Relaxed structures: MnPd6In

The Mn and In atoms of MnPd6In were arranged in different patterns on the sites that they share. All patterns used one cell of 16 atoms with 4 of these sites, and the atoms and the lattice relaxed.

MnPd6In (I4mm), spin-polarized, relaxed in PBEsol (Quantum ESPRESSO):
{"group": "I4mm", "cell": {"a": 3.935, "c": 15.507}, "sites": [["In", "2a", 0, 0, 0.7517], ["Mn", "2a", 0, 0, 0.9998], ["Pd", "2a", 0, 0, 0.25], ["Pd", "2a", 0, 0, 0.5016], ["Pd", "4b", 0, 0.5, 0.1221], ["Pd", "4b", 0, 0.5, 0.3799]]}
